Relaxed structures: Pb2CdZnSe4

Hydrostatic pressure was applied to Pb2CdZnSe4. The atoms and the lattice relaxed at each pressure.

Pb2CdZnSe4 (Pm), unstable to distortion according to a learned potential, relaxed in PBEsol (Quantum ESPRESSO):
{"group": "Pm", "cell": {"a": 6.502, "b": 4.172, "c": 8.958, "beta": 90.99}, "sites": [["Cd", "1b", 0.5112, 0.5, 0.1505], ["Pb", "1a", 0.0427, 0, 0.322], ["Pb", "1a", 0.52, 0, 0.6719], ["Se", "1a", 0.0854, 0, 0.7126], ["Se", "1a", 0.6088, 0, 0.3137], ["Se", "1b", 0.1037, 0.5, 0.1136], ["Se", "1b", 0.6242, 0.5, 0.8707], ["Zn", "1b", 0.0005, 0.5, 0.845]]}

Pb2CdZnSe4 (Pm), at 0.5 GPa, relaxed in HSE06 (our DFT code):
{"group": "Pm", "cell": {"a": 6.576, "b": 4.197, "c": 9.113, "beta": 90.99}, "sites": [["Cd", "1b", 0.5118, 0.5, 0.1465], ["Pb", "1a", 0.0376, 0, 0.3184], ["Pb", "1a", 0.5166, 0, 0.675], ["Se", "1a", 0.0902, 0, 0.7202], ["Se", "1a", 0.6108, 0, 0.3059], ["Se", "1b", 0.105, 0.5, 0.1158], ["Se", "1b", 0.6236, 0.5, 0.8691], ["Zn", "1b", 0.0009, 0.5, 0.8492]]}

Pb2CdZnSe4 (Pm), at 0.5 GPa, relaxed in PBEsol (Quantum ESPRESSO):
{"group": "Pm", "cell": {"a": 6.449, "b": 4.149, "c": 8.93, "beta": 91.48}, "sites": [["Cd", "1b", 0.5132, 0.5, 0.1513], ["Pb", "1a", 0.0487, 0, 0.3237], ["Pb", "1a", 0.5188, 0, 0.6703], ["Se", "1a", 0.0807, 0, 0.7101], ["Se", "1a", 0.6123, 0, 0.3161], ["Se", "1b", 0.103, 0.5, 0.1134], ["Se", "1b", 0.621, 0.5, 0.871], ["Zn", "1b", 0.9989, 0.5, 0.8441]]}

Pb2CdZnSe4 (Pm), at 0.5 GPa, relaxed in r2SCAN (our DFT code):
{"group": "Pm", "cell": {"a": 6.563, "b": 4.163, "c": 9.082, "beta": 92.1}, "sites": [["Cd", "1b", 0.515, 0.5, 0.1464], ["Pb", "1a", 0.0468, 0, 0.3211], ["Pb", "1a", 0.5093, 0, 0.6718], ["Se", "1a", 0.0818, 0, 0.7199], ["Se", "1a", 0.6191, 0, 0.3085], ["Se", "1b", 0.1072, 0.5, 0.1145], ["Se", "1b", 0.6211, 0.5, 0.8689], ["Zn", "1b", 0.9963, 0.5, 0.8489]]}

Pb2CdZnSe4 (Pm), at 1 GPa, relaxed in HSE06 (our DFT code):
{"group": "Pm", "cell": {"a": 6.527, "b": 4.175, "c": 9.064, "beta": 91.51}, "sites": [["Cd", "1b", 0.5137, 0.5, 0.1475], ["Pb", "1a", 0.0436, 0, 0.3207], ["Pb", "1a", 0.5152, 0, 0.6729], ["Se", "1a", 0.0854, 0, 0.717], ["Se", "1a", 0.6142, 0, 0.3088], ["Se", "1b", 0.1048, 0.5, 0.1157], ["Se", "1b", 0.6206, 0.5, 0.8693], ["Zn", "1b", 0.9992, 0.5, 0.848]]}

Pb2CdZnSe4 (Pm), at 1 GPa, relaxed in PBEsol (Quantum ESPRESSO):
{"group": "Pm", "cell": {"a": 6.401, "b": 4.125, "c": 8.91, "beta": 91.97}, "sites": [["Cd", "1b", 0.5152, 0.5, 0.1519], ["Pb", "1a", 0.0545, 0, 0.3252], ["Pb", "1a", 0.5174, 0, 0.6688], ["Se", "1a", 0.0762, 0, 0.708], ["Se", "1a", 0.6158, 0, 0.3181], ["Se", "1b", 0.1025, 0.5, 0.1132], ["Se", "1b", 0.6177, 0.5, 0.8713], ["Zn", "1b", 0.9972, 0.5, 0.8434]]}

Pb2CdZnSe4 (Pm), at 1 GPa, relaxed in r2SCAN (our DFT code):
{"group": "Pm", "cell": {"a": 6.526, "b": 4.14, "c": 9.025, "beta": 93.07}, "sites": [["Cd", "1b", 0.5184, 0.5, 0.1473], ["Pb", "1a", 0.0553, 0, 0.3237], ["Pb", "1a", 0.5037, 0, 0.6692], ["Se", "1a", 0.0742, 0, 0.7172], ["Se", "1a", 0.6265, 0, 0.3113], ["Se", "1b", 0.1086, 0.5, 0.1148], ["Se", "1b", 0.6169, 0.5, 0.8685], ["Zn", "1b", 0.993, 0.5, 0.8478]]}

Pb2CdZnSe4 (Pm), at 2 GPa, relaxed in HSE06 (our DFT code):
{"group": "Pm", "cell": {"a": 6.447, "b": 4.129, "c": 8.981, "beta": 93.38}, "sites": [["Cd", "1b", 0.5204, 0.5, 0.1489], ["Pb", "1a", 0.06, 0, 0.3252], ["Pb", "1a", 0.5049, 0, 0.6683], ["Se", "1a", 0.0709, 0, 0.7129], ["Se", "1a", 0.6282, 0, 0.3135], ["Se", "1b", 0.1072, 0.5, 0.1162], ["Se", "1b", 0.6121, 0.5, 0.8685], ["Zn", "1b", 0.9929, 0.5, 0.8465]]}

Pb2CdZnSe4 (Pm), at 2 GPa, relaxed in PBEsol (Quantum ESPRESSO):
{"group": "Pm", "cell": {"a": 6.345, "b": 4.07, "c": 8.845, "beta": 94.68}, "sites": [["Cd", "1b", 0.5251, 0.5, 0.1524], ["Pb", "1a", 0.0755, 0, 0.3296], ["Pb", "1a", 0.4988, 0, 0.663], ["Se", "1a", 0.0571, 0, 0.7063], ["Se", "1a", 0.6382, 0, 0.322], ["Se", "1b", 0.1076, 0.5, 0.1143], ["Se", "1b", 0.6068, 0.5, 0.8692], ["Zn", "1b", 0.9875, 0.5, 0.8431]]}

Pb2CdZnSe4 (Pm), at 2 GPa, relaxed in r2SCAN (our DFT code):
{"group": "Pm", "cell": {"a": 6.458, "b": 4.094, "c": 8.952, "beta": 94.73}, "sites": [["Cd", "1b", 0.5245, 0.5, 0.1486], ["Pb", "1a", 0.0696, 0, 0.3277], ["Pb", "1a", 0.4937, 0, 0.6646], ["Se", "1a", 0.0619, 0, 0.7139], ["Se", "1a", 0.6394, 0, 0.3159], ["Se", "1b", 0.111, 0.5, 0.1153], ["Se", "1b", 0.6094, 0.5, 0.8675], ["Zn", "1b", 0.9871, 0.5, 0.8466]]}
